Relaxed structures: MgLaNi2Ga2

Films of MgLaNi2Ga2 with (11-20) faces were cut to different thicknesses. Each has the bulk's composition, and bare surfaces. The in-plane lattice was held at the bulk's, and all atoms relaxed.

MgLaNi2Ga2 (P-3m1), relaxed in r2SCAN:
{"group": "P-3m1", "cell": {"a": 4.201, "c": 7.067}, "sites": [["Ga", "2d", "1/3", "2/3", 0.7059], ["La", "1a", 0, 0, 0], ["Mg", "1b", 0, 0, 0.5], ["Ni", "2d", "1/3", "2/3", 0.3585]]}

The (11-20) surface of MgLaNi2Ga2 (P-3m1), 4.2 Å film, relaxed in r2SCAN:
12
Lattice="7.0661 0 0 0 7.2772 0 0 0 15.0938" pbc="T T F"
Ga 2.495 0.804 6.2
Mg 3.533 3.639 6.221
Ga 4.571 6.473 6.2
La 0 3.639 6.986
Ni 4.79 1.432 7.056
Ni 2.276 5.845 7.056
Ni 2.276 2.207 8.038
Ni 4.79 5.071 8.038
La 0 0 8.108
Mg 3.533 0 8.873
Ga 4.571 2.835 8.894
Ga 2.495 4.442 8.894

The (11-20) surface of MgLaNi2Ga2 (P-3m1), 4.2 Å film, relaxed in PBEsol:
12
Lattice="6.938 0 0 0 7.2531 0 0 0 15.0938" pbc="T T F"
Ga 2.434 0.815 6.182
Mg 3.469 3.627 6.207
Ga 4.504 6.438 6.182
Ni 4.72 1.425 7.047
La 0 3.627 6.996
Ni 2.218 5.828 7.047
Ni 2.218 2.202 8.046
Ni 4.72 5.052 8.046
La 0 0 8.098
Mg 3.469 0 8.887
Ga 4.504 2.812 8.912
Ga 2.434 4.442 8.912

The (11-20) surface of MgLaNi2Ga2 (P-3m1), 6.3 Å film, relaxed in r2SCAN:
18
Lattice="7.0661 0 0 0 7.2772 0 0 0 17.1876" pbc="T T F"
Mg 3.533 3.639 6.446
Ga 2.169 1.157 6.456
Ga 4.897 6.121 6.456
Ni 4.533 1.182 6.607
Ni 2.533 6.095 6.607
La 0 3.639 6.654
La 0 0 8.594
Mg 3.533 0 8.594
Ni 1.976 2.438 8.594
Ga 4.879 2.423 8.594
Ni 5.09 4.84 8.594
Ga 2.187 4.854 8.594
La 0 3.639 10.533
Ni 4.533 1.182 10.58
Ni 2.533 6.095 10.58
Ga 2.169 1.157 10.732
Mg 3.533 3.639 10.742
Ga 4.897 6.121 10.732

The (11-20) surface of MgLaNi2Ga2 (P-3m1), 6.3 Å film, relaxed in PBEsol:
18
Lattice="6.938 0 0 0 7.2531 0 0 0 17.1876" pbc="T T F"
Mg 3.469 3.627 6.348
Ga 2.148 1.142 6.441
Ga 4.79 6.111 6.441
Ni 4.532 1.213 6.611
Ni 2.406 6.04 6.611
La 0 3.627 6.679
La 0 0 8.594
Mg 3.469 0 8.594
Ni 1.908 2.402 8.594
Ga 4.736 2.464 8.594
Ga 2.202 4.789 8.594
Ni 5.03 4.851 8.594
La 0 3.627 10.509
Ni 4.532 1.213 10.576
Ni 2.406 6.04 10.576
Ga 2.148 1.142 10.747
Ga 4.79 6.111 10.747
Mg 3.469 3.627 10.84

The (11-20) surface of MgLaNi2Ga2 (P-3m1), 8.4 Å film, relaxed in r2SCAN:
24
Lattice="7.0661 0 0 0 7.2772 0 0 0 19.2814" pbc="T T F"
Ga 2.189 1.176 6.467
Mg 3.533 3.639 6.463
Ga 4.877 6.101 6.467
La 0 3.639 6.583
Ni 4.534 1.14 6.653
Ni 2.532 6.137 6.653
Ni 2.093 2.432 8.544
Ni 4.974 4.845 8.544
La 0 0 8.582
Ga 4.927 2.417 8.567
Ga 2.14 4.86 8.567
Mg 3.533 0 8.731
Mg 3.533 3.639 10.55
Ga 2.14 1.221 10.715
Ni 4.974 1.206 10.738
La 0 3.639 10.699
Ni 2.093 6.071 10.738
Ga 4.927 6.056 10.715
Ni 2.532 2.499 12.628
Ni 4.534 4.779 12.628
La 0 0 12.698
Mg 3.533 0 12.818
Ga 4.877 2.463 12.815
Ga 2.189 4.815 12.815

The (11-20) surface of MgLaNi2Ga2 (P-3m1), 8.4 Å film, relaxed in PBEsol:
24
Lattice="6.938 0 0 0 7.2531 0 0 0 19.2814" pbc="T T F"
Ga 2.272 1.123 6.418
Mg 3.469 3.627 6.446
Ga 4.666 6.13 6.418
La 0 3.627 6.615
Ni 4.666 1.235 6.667
Ni 2.272 6.018 6.667
La 0 0 8.484
Ni 2.076 2.39 8.509
Ni 4.862 4.864 8.509
Ga 4.871 2.449 8.637
Ga 2.067 4.804 8.637
Mg 3.469 0 8.68
Ga 2.067 1.178 10.645
Mg 3.469 3.627 10.601
Ga 4.871 6.075 10.645
Ni 4.862 1.237 10.772
La 0 3.627 10.798
Ni 2.076 6.016 10.772
Ni 2.272 2.392 12.615
Ni 4.666 4.861 12.615
La 0 0 12.666
Mg 3.469 0 12.836
Ga 4.666 2.503 12.863
Ga 2.272 4.75 12.863
